Relaxed structures: SnGeSe3

In SnGeSe3, a fraction x of the Se atoms was replaced by S. Every composition used one cell of 20 atoms with 12 of these sites, and the atoms and the lattice relaxed.

SnGeSe3 (P21/c), relaxed in r2SCAN+rVV10 (VASP):
{"group": "P2_1/c", "cell": {"a": 7.494, "b": 10.447, "c": 7.276, "beta": 105.04}, "sites": [["Ge", "4e", 0.3204, 0.7041, 0.5062], ["Se", "4e", 0.0417, 0.683, 0.939], ["Se", "4e", 0.2257, 0.0051, 0.9027], ["Se", "4e", 0.4852, 0.2022, 0.673], ["Sn", "4e", 0.1277, 0.091, 0.2502]]}

SnGeSe3 (P21/c), relaxed in rev-vdW-DF2 (VASP):
{"group": "P2_1/c", "cell": {"a": 7.46, "b": 10.386, "c": 7.333, "beta": 105.05}, "sites": [["Ge", "4e", 0.3257, 0.7027, 0.5064], ["Se", "4e", 0.044, 0.6797, 0.9401], ["Se", "4e", 0.2256, 0.009, 0.899], ["Se", "4e", 0.4768, 0.1967, 0.6698], ["Sn", "4e", 0.1344, 0.0928, 0.2498]]}

SnGeSe2S (P21), relaxed in rev-vdW-DF2 (VASP):
{"group": "P2_1", "cell": {"a": 7.144, "b": 10.378, "c": 7.401, "beta": 105.0}, "sites": [["Ge", "2a", 0.2408, 0.703, 0.6799], ["Ge", "2a", 0.2495, 0.2965, 0.3263], ["S", "2a", 0.0706, 0.2068, 0.508], ["S", "2a", 0.3121, 0.8094, 0.9506], ["Se", "2a", 0.1373, 0.5079, 0.2295], ["Se", "2a", 0.1871, 0.179, 0.0435], ["Se", "2a", 0.3417, 0.4891, 0.774], ["Se", "2a", 0.4183, 0.8033, 0.4769], ["Sn", "2a", 0.0186, 0.9093, 0.13], ["Sn", "2a", 0.4949, 0.5958, 0.1331]]}

Sn4Ge4Se7S5 (P1), relaxed in rev-vdW-DF2 (VASP):
20
Lattice="7.452 0.0011 -0.0134 0.0016 10.5529 -0.0185 -1.8416 -0.0128 6.7536" pbc="T T T"
Ge 5.049 2.251 0.01
Se 5.587 10.546 0.538
S 6.85 3.428 0.554
S 3.253 2.987 1.22
Sn 6.058 6.008 1.465
Sn 0.48 0.697 1.89
Se 3.367 8.418 2.187
Se 0.947 5.257 2.776
S -0.329 8.685 2.799
Ge 4.054 3.069 3.361
Ge 1.472 7.502 3.362
Se 6.001 1.85 3.914
Se 4.625 5.29 3.973
S 2.333 2.292 4.639
Sn 5.181 9.679 4.832
Sn -0.5 4.392 5.255
S 2.339 7.529 5.478
Se 0.057 0.031 6.096
Se -1.328 7.138 6.17
Ge 0.625 8.363 6.696

Sn2Ge2SeS5 (P21), relaxed in rev-vdW-DF2 (VASP):
{"group": "P2_1", "cell": {"a": 6.912, "b": 10.175, "c": 7.352, "beta": 105.19}, "sites": [["Ge", "2a", 0.2484, 0.7074, 0.675], ["Ge", "2a", 0.2497, 0.2951, 0.3188], ["S", "2a", 0.0709, 0.2129, 0.513], ["S", "2a", 0.1596, 0.4994, 0.2238], ["S", "2a", 0.1737, 0.1811, 0.052], ["S", "2a", 0.324, 0.82, 0.9426], ["S", "2a", 0.4314, 0.7931, 0.4878], ["Se", "2a", 0.3472, 0.4903, 0.7706], ["Sn", "2a", 0.0236, 0.9133, 0.1234], ["Sn", "2a", 0.4798, 0.0874, 0.8702]]}

SnGeS3 (P21/c), relaxed in r2SCAN+rVV10 (VASP):
{"group": "P2_1/c", "cell": {"a": 7.278, "b": 10.105, "c": 6.857, "beta": 105.13}, "sites": [["Ge", "4e", 0.3185, 0.7076, 0.4978], ["S", "4e", 0.0515, 0.6795, 0.923], ["S", "4e", 0.2236, 0.5034, 0.4123], ["S", "4e", 0.4905, 0.2137, 0.6857], ["Sn", "4e", 0.124, 0.0827, 0.2716]]}
